Relaxed structures: Ta2Nb2C5

Biaxial strain was applied to Ta2Nb2C5 in the (001) plane. Positive strain is tensile. Indices refer to the conventional cell of the ordered crystal (Cm). On the tetragonal axes of the simpler crystal in which Ta and Nb aren't told apart, (001) is of the type {110}. The atoms and the rest of the lattice relaxed, so that the only stress is the imposed one.

Ta2Nb2C5 (Cm), -2.4% biaxial strain in the (001) plane, relaxed in r2SCAN (VASP):
{"group": "Cm", "cell": {"a": 9.744, "b": 4.276, "c": 7.015, "beta": 133.66}, "sites": [["C", "2a", 0.0002, 0, 0.0012], ["C", "2a", 0.1081, 0.5, 0.4188], ["C", "2a", 0.1939, 0, 0.7987], ["C", "2a", 0.3064, 0.5, 0.1983], ["C", "2a", 0.3932, 0, 0.5835], ["Nb", "2a", 0.2908, 0, 0.1847], ["Nb", "2a", 0.3979, 0.5, 0.6089], ["Ta", "2a", 0.1025, 0, 0.3928], ["Ta", "2a", 0.2071, 0.5, 0.8132]]}

Ta2Nb2C5 (Cm), -2.4% biaxial strain in the (001) plane, relaxed in PBEsol (GPAW):
{"group": "Cm", "cell": {"a": 9.636, "b": 4.259, "c": 6.926, "beta": 133.58}, "sites": [["C", "2a", 0.1035, 0.5, 0.408], ["C", "2a", 0.1986, 0, 0.8013], ["C", "2a", 0.3016, 0.5, 0.2005], ["C", "2a", 0.3953, 0, 0.5896], ["C", "2a", 0.4996, 0.5, 0.9991], ["Nb", "2a", 0.1029, 0, 0.3967], ["Nb", "2a", 0.2061, 0.5, 0.8125], ["Ta", "2a", 0.2953, 0, 0.1889], ["Ta", "2a", 0.3971, 0.5, 0.6033]]}

Ta2Nb2C5 (Cm), -1.2% biaxial strain in the (001) plane, relaxed in r2SCAN (VASP):
{"group": "Cm", "cell": {"a": 9.864, "b": 4.329, "c": 7.036, "beta": 134.34}, "sites": [["C", "2a", 0.0002, 0, 0.0012], ["C", "2a", 0.108, 0.5, 0.4178], ["C", "2a", 0.1929, 0, 0.798], ["C", "2a", 0.3077, 0.5, 0.1993], ["C", "2a", 0.3934, 0, 0.5847], ["Nb", "2a", 0.2905, 0, 0.185], ["Nb", "2a", 0.3964, 0.5, 0.6061], ["Ta", "2a", 0.1038, 0, 0.395], ["Ta", "2a", 0.2072, 0.5, 0.8128]]}

Ta2Nb2C5 (Cm), -1.2% biaxial strain in the (001) plane, relaxed in PBEsol (GPAW):
{"group": "Cm", "cell": {"a": 9.755, "b": 4.312, "c": 6.954, "beta": 134.3}, "sites": [["C", "2a", 0.1032, 0.5, 0.4071], ["C", "2a", 0.1972, 0, 0.8006], ["C", "2a", 0.3029, 0.5, 0.201], ["C", "2a", 0.3956, 0, 0.5906], ["C", "2a", 0.4997, 0.5, 0.9992], ["Nb", "2a", 0.1042, 0, 0.3986], ["Nb", "2a", 0.2061, 0.5, 0.812], ["Ta", "2a", 0.2954, 0, 0.1895], ["Ta", "2a", 0.3958, 0.5, 0.6014]]}

Ta2Nb2C5 (Cm), +1.2% biaxial strain in the (001) plane, relaxed in r2SCAN (VASP):
{"group": "Cm", "cell": {"a": 9.908, "b": 4.434, "c": 7.066, "beta": 134.36}, "sites": [["C", "2a", 0.1092, 0.5, 0.4193], ["C", "2a", 0.1915, 0, 0.7995], ["C", "2a", 0.3074, 0.5, 0.2011], ["C", "2a", 0.394, 0, 0.5851], ["C", "2a", 0.4991, 0.5, 0.9993], ["Nb", "2a", 0.1046, 0, 0.3942], ["Nb", "2a", 0.2918, 0, 0.1849], ["Ta", "2a", 0.2074, 0.5, 0.8142], ["Ta", "2a", 0.395, 0.5, 0.6024]]}

Ta2Nb2C5 (Cm), +1.2% biaxial strain in the (001) plane, relaxed in PBEsol (GPAW):
{"group": "Cm", "cell": {"a": 9.798, "b": 4.417, "c": 6.982, "beta": 134.32}, "sites": [["C", "2a", 0.105, 0.5, 0.4105], ["C", "2a", 0.1956, 0, 0.7995], ["C", "2a", 0.3034, 0.5, 0.2008], ["C", "2a", 0.3965, 0, 0.5913], ["C", "2a", 0.4995, 0.5, 0.9998], ["Nb", "2a", 0.105, 0, 0.3986], ["Nb", "2a", 0.2949, 0, 0.188], ["Ta", "2a", 0.205, 0.5, 0.8119], ["Ta", "2a", 0.3949, 0.5, 0.5996]]}

Ta2Nb2C5 (Cm), +2.4% biaxial strain in the (001) plane, relaxed in r2SCAN (VASP):
{"group": "Cm", "cell": {"a": 9.834, "b": 4.486, "c": 7.076, "beta": 133.74}, "sites": [["C", "2a", 0.0009, 0, 0.0006], ["C", "2a", 0.1064, 0.5, 0.4162], ["C", "2a", 0.1931, 0, 0.7993], ["C", "2a", 0.308, 0.5, 0.1998], ["C", "2a", 0.3903, 0, 0.579], ["Nb", "2a", 0.2076, 0.5, 0.8164], ["Nb", "2a", 0.3957, 0.5, 0.6071], ["Ta", "2a", 0.1048, 0, 0.3969], ["Ta", "2a", 0.2931, 0, 0.1847]]}

Ta2Nb2C5 (Cm), +2.4% biaxial strain in the (001) plane, relaxed in PBEsol (GPAW):
{"group": "Cm", "cell": {"a": 9.721, "b": 4.469, "c": 6.984, "beta": 133.63}, "sites": [["C", "2a", 0.0004, 0, 0.0001], ["C", "2a", 0.1042, 0.5, 0.4105], ["C", "2a", 0.1967, 0, 0.7992], ["C", "2a", 0.3042, 0.5, 0.2005], ["C", "2a", 0.3943, 0, 0.5875], ["Nb", "2a", 0.2049, 0.5, 0.8134], ["Nb", "2a", 0.3953, 0.5, 0.6022], ["Ta", "2a", 0.1048, 0, 0.3999], ["Ta", "2a", 0.2951, 0, 0.1868]]}

Ta2Nb2C5 (Cm), +2.4% biaxial strain in the (001) plane, other dimensions held, relaxed in r2SCAN (VASP):
{"group": "Cm", "cell": {"a": 9.986, "b": 4.486, "c": 7.145, "beta": 134.32}, "sites": [["C", "2a", 0.0009, 0, 0.0004], ["C", "2a", 0.1074, 0.5, 0.4185], ["C", "2a", 0.1909, 0, 0.7993], ["C", "2a", 0.3102, 0.5, 0.1995], ["C", "2a", 0.3887, 0, 0.5761], ["Nb", "2a", 0.2094, 0.5, 0.817], ["Nb", "2a", 0.3958, 0.5, 0.609], ["Ta", "2a", 0.105, 0, 0.3958], ["Ta", "2a", 0.2918, 0, 0.1844]]}

Ta2Nb2C5 (Cm), +2.4% biaxial strain in the (001) plane, other dimensions held, relaxed in PBEsol (GPAW):
{"group": "Cm", "cell": {"a": 9.875, "b": 4.469, "c": 7.066, "beta": 134.32}, "sites": [["C", "2a", 0.0005, 0, 0.0001], ["C", "2a", 0.1047, 0.5, 0.4124], ["C", "2a", 0.1949, 0, 0.7989], ["C", "2a", 0.306, 0.5, 0.2005], ["C", "2a", 0.3934, 0, 0.5853], ["Nb", "2a", 0.206, 0.5, 0.8135], ["Nb", "2a", 0.3947, 0.5, 0.6021], ["Ta", "2a", 0.1055, 0, 0.4003], ["Ta", "2a", 0.2943, 0, 0.1868]]}
